Relaxed structures: La3Ni4Ga2

In La3Ni4Ga2, one Ga atom in 6 was replaced by Al or Cd. All runs used one cell of 27 atoms, in which the atoms and the lattice relaxed.

La3Ni4Ga2 (C2/m), relaxed in r2SCAN+SOC:
{"group": "C2/m", "cell": {"a": 10.284, "b": 4.224, "c": 8.186, "beta": 98.39}, "sites": [["Ga", "4i", 0.176, 0.5, 0.7898], ["La", "2a", 0, 0, 0], ["La", "4i", 0.1233, 0.5, 0.3805], ["Ni", "4i", 0.0851, 0, 0.6408], ["Ni", "4i", 0.2436, 0.5, 0.088]]}

Al substituting for Ga in La3Ni4Ga2 (C2/m), 1 in 6, relaxed in r2SCAN:
27
Lattice="5.1515 6.3443 0.0352 -5.1515 6.3443 -0.0352 -1.2306 0 8.09" pbc="T T T"
La -5.15 6.344 -0.035
Ni -2.746 4.229 0.695
Ni 2.42 6.344 0.729
Ni -2.746 8.46 0.695
Ga 3.087 4.227 1.72
Al -2.071 6.344 1.673
Ga 3.087 8.461 1.72
Ni -1.331 4.251 2.896
Ni 3.833 6.344 2.937
Ni -1.331 8.438 2.896
La 0.801 2.129 3.094
La 0.82 6.344 3.105
La 0.801 10.56 3.094
La -2.03 2.113 5.004
La -2.031 6.344 5.015
La -2.03 10.576 5.004
Ni -5.072 6.344 5.142
Ni 0.092 4.231 5.193
Ni 0.092 8.457 5.193
Ga -4.318 4.23 6.369
Ga 0.841 6.344 6.404
Ga -4.318 8.459 6.369
Ni 1.513 4.232 7.392
Ni -3.644 6.344 7.354
Ni 1.513 8.457 7.392
La -1.232 4.226 8.088
La -1.232 8.462 8.088

Al substituting for Ga in La3Ni4Ga2 (C2/m), 1 in 6, relaxed in PBEsol:
27
Lattice="5.0609 6.285 0.0324 -5.0609 6.285 -0.0324 -1.2129 0 8.0377" pbc="T T T"
Ni -2.71 4.188 0.69
Ni 2.357 6.285 0.721
Ni -2.71 8.382 0.69
Ga 3.027 4.189 1.726
Al -2.039 6.285 1.683
Ga 3.027 8.381 1.726
Ni -1.305 4.206 2.903
Ni 3.771 6.285 2.934
Ni -1.305 8.364 2.903
La 0.796 2.111 3.072
La 0.817 6.285 3.084
La 0.796 10.459 3.072
La -2.009 2.092 4.973
La -2.012 6.285 4.986
La -2.009 10.478 4.973
Ni 0.082 4.191 5.136
Ni -4.981 6.285 5.088
Ni 0.082 8.379 5.136
Ga -4.24 4.19 6.311
Ga 0.826 6.285 6.342
Ga -4.24 8.38 6.311
Ni 1.497 4.192 7.344
Ni -3.57 6.285 7.313
Ni 1.497 8.378 7.344
La -1.213 4.185 8.034
La -1.213 8.385 8.034
La 3.846 6.285 8.069

Al substituting for Ga in La3Ni4Ga2 (C2/m), 1 in 6, relaxed in r2SCAN+SOC:
27
Lattice="5.1473 6.3382 0.03 -5.1473 6.3382 -0.03 -1.2378 0 8.1017" pbc="T T T"
La -5.146 6.338 -0.03
Ni -2.754 4.225 0.698
Ni 2.407 6.338 0.726
Ni -2.754 8.452 0.698
Ga 3.074 4.224 1.72
Al -2.078 6.338 1.677
Ga 3.074 8.453 1.72
Ni -1.333 4.247 2.898
Ni 3.826 6.338 2.933
Ni -1.333 8.43 2.898
La 0.795 2.126 3.095
La 0.815 6.338 3.106
La 0.795 10.55 3.095
La -2.032 2.111 5.015
La -2.032 6.338 5.024
La -2.032 10.565 5.015
Ni 0.088 4.227 5.204
Ni -5.073 6.338 5.158
Ni 0.088 8.45 5.204
Ga -4.313 4.225 6.381
Ga 0.841 6.338 6.41
Ga -4.313 8.451 6.381
Ni 1.514 4.228 7.401
Ni -3.638 6.338 7.367
Ni 1.514 8.449 7.401
La -1.239 4.223 8.099
La -1.239 8.453 8.099

Cd substituting for Ga in La3Ni4Ga2 (C2/m), 1 in 6, relaxed in r2SCAN:
27
Lattice="5.0948 6.4063 0.0376 -5.0948 6.4063 -0.0376 -1.214 0 8.1773" pbc="T T T"
Ni -2.741 4.183 0.651
Ni 2.345 6.406 0.74
Ni -2.741 8.63 0.651
Ga 3.042 4.301 1.737
Ga 3.042 8.511 1.737
Cd -2.075 6.406 1.752
Ni -1.28 4.156 2.98
Ni 3.805 6.406 2.953
Ni -1.28 8.657 2.98
La 0.809 2.174 3.136
La 0.809 10.639 3.136
La 0.82 6.406 3.166
La -2.007 2.11 5.067
La -2.022 6.406 5.104
La -2.007 10.702 5.067
Ni -4.99 6.406 5.152
Ni 0.095 4.267 5.26
Ni 0.095 8.545 5.26
Ga -4.251 4.248 6.417
Ga -4.251 8.565 6.417
Ga 0.834 6.406 6.479
Ni -3.64 6.406 7.348
Ni 1.512 4.296 7.473
Ni 1.512 8.516 7.473
La -1.21 4.244 8.175
La 3.873 6.406 8.21
La -1.21 8.568 8.175

Cd substituting for Ga in La3Ni4Ga2 (C2/m), 1 in 6, relaxed in PBEsol:
27
Lattice="5.024 6.3333 0.0376 -5.024 6.3333 -0.0376 -1.1965 0 8.1106" pbc="T T T"
Ni -2.717 4.144 0.643
Ni -2.717 8.523 0.643
Ni 2.304 6.333 0.734
Ga 3.001 4.248 1.74
Ga 3.001 8.419 1.74
Cd -2.037 6.333 1.754
Ni -1.256 4.113 2.979
Ni 3.761 6.333 2.953
Ni -1.256 8.553 2.979
La 0.809 2.146 3.107
La 0.822 6.333 3.136
La 0.809 10.521 3.107
La -1.99 2.087 5.023
La -1.99 10.579 5.023
Ni -4.923 6.333 5.099
La -1.998 6.333 5.055
Ni 0.087 4.222 5.198
Ni 0.087 8.445 5.198
Ga -4.193 4.202 6.345
Ga -4.193 8.464 6.345
Ga 0.82 6.333 6.41
Ni -3.576 6.333 7.301
Ni 1.5 4.244 7.413
Ni 1.5 8.422 7.413
La -1.197 4.198 8.107
La 3.816 6.333 8.143
La -1.197 8.469 8.107

Cd substituting for Ga in La3Ni4Ga2 (C2/m), 1 in 6, relaxed in r2SCAN+SOC:
27
Lattice="5.0921 6.3975 0.0323 -5.0921 6.3975 -0.0323 -1.2219 0 8.1916" pbc="T T T"
La 0.003 4.239 -0.001
La 0.003 8.556 -0.001
Ni -2.748 4.178 0.652
Ni 2.338 6.398 0.738
Ni -2.748 8.617 0.652
Ga 3.033 4.294 1.737
Ga 3.033 8.501 1.737
Cd -2.08 6.398 1.757
Ni -1.281 4.15 2.986
Ni 3.798 6.398 2.951
Ni -1.281 8.645 2.986
La 0.805 2.17 3.137
La 0.805 10.625 3.137
La 0.816 6.398 3.168
La -2.01 2.107 5.079
La -2.024 6.398 5.115
La -2.01 10.688 5.079
Ni -4.994 6.398 5.168
Ni 0.09 4.262 5.27
Ni 0.09 8.533 5.27
Ga -4.25 4.241 6.431
Ga -4.25 8.554 6.431
Ga 0.832 6.398 6.488
Ni -3.64 6.398 7.366
Ni 1.509 4.29 7.484
Ni 1.509 8.505 7.484
La 3.861 6.398 8.219
